Relaxed structures: AuSn4

In AuSn4, every Sn atom was replaced by In or Sb. Each began in the structure of AuSn4, and the atoms and the lattice relaxed within its symmetry.

AuIn4 (I41/a), relaxed in PBEsol (VASP):
{"group": "I4_1/a", "origin": 2, "cell": {"a": 6.174, "c": 12.607}, "sites": [["Au", "4b", 0, 0.25, 0.625], ["In", "16f", 0.1723, 0.0225, 0.2117]]}

AuSb4 (I41/a), unstable to distortion according to a learned potential, relaxed in PBEsol (VASP) (doubtful: it relaxed to a cell whose proportions differ from the given one's by over 8%):
{"group": "I4_1/a", "origin": 2, "cell": {"a": 6.115, "c": 13.919}, "sites": [["Au", "4b", 0, 0.25, 0.625], ["Sb", "16f", 0.186, 0.0343, 0.1884]]}

AuIn4 (I41/a), held on the lattice of AuSn4, relaxed in r2SCAN (VASP):
{"group": "I4_1/a", "origin": 2, "cell": {"a": 6.347, "c": 13.001}, "sites": [["Au", "4b", 0, 0.25, 0.625], ["In", "16f", 0.1916, 0.0226, 0.2203]]}

AuIn4 (I41/a), held on the lattice of AuSn4, relaxed in PBEsol (VASP):
{"group": "I4_1/a", "origin": 2, "cell": {"a": 6.228, "c": 13.016}, "sites": [["Au", "4b", 0, 0.25, 0.625], ["In", "16f", 0.175, 0.0206, 0.2127]]}
